Relaxed structures: MoSnO2

In MoSnO2, every Sn atom was replaced by Ge or Pb. Each began in the structure of MoSnO2, and the atoms and the lattice relaxed within its symmetry.

MoSnO2 (C2/m), spin-polarized, relaxed in r2SCAN+rVV10:
{"group": "C2/m", "cell": {"a": 5.161, "b": 3.275, "c": 6.993, "beta": 102.11}, "sites": [["Mo", "2d", 0, 0.5, 0.5], ["O", "4i", 0.1028, 0, 0.3365], ["Sn", "2a", 0, 0, 0]]}

MoGeO2 (C2/m), relaxed in rVV10:
{"group": "C2/m", "cell": {"a": 4.966, "b": 2.855, "c": 7.265, "beta": 103.14}, "sites": [["Ge", "2d", 0, 0.5, 0.5], ["Mo", "2a", 0, 0, 0], ["O", "4i", 0.104, 0.5, 0.8104]]}

MoPbO2 (C2/m), spin-polarized, relaxed in r2SCAN+rVV10:
{"group": "C2/m", "cell": {"a": 5.452, "b": 3.304, "c": 7.176, "beta": 103.25}, "sites": [["Mo", "2d", 0, 0.5, 0.5], ["O", "4i", 0.1148, 0, 0.3547], ["Pb", "2a", 0, 0, 0]]}

MoGeO2 (C2/m), held on the lattice of MoSnO2, spin-polarized, relaxed in rVV10:
{"group": "C2/m", "cell": {"a": 5.166, "b": 3.326, "c": 7.186, "beta": 101.52}, "sites": [["Ge", "2a", 0, 0, 0], ["Mo", "2d", 0, 0.5, 0.5], ["O", "4i", 0.1028, 0, 0.3381]]}

MoGeO2 (C2/m), held on the lattice of MoSnO2, spin-polarized, relaxed in r2SCAN+rVV10:
{"group": "C2/m", "cell": {"a": 5.16, "b": 3.274, "c": 6.993, "beta": 102.11}, "sites": [["Ge", "2a", 0, 0, 0], ["Mo", "2d", 0, 0.5, 0.5], ["O", "4i", 0.1029, 0, 0.335]]}
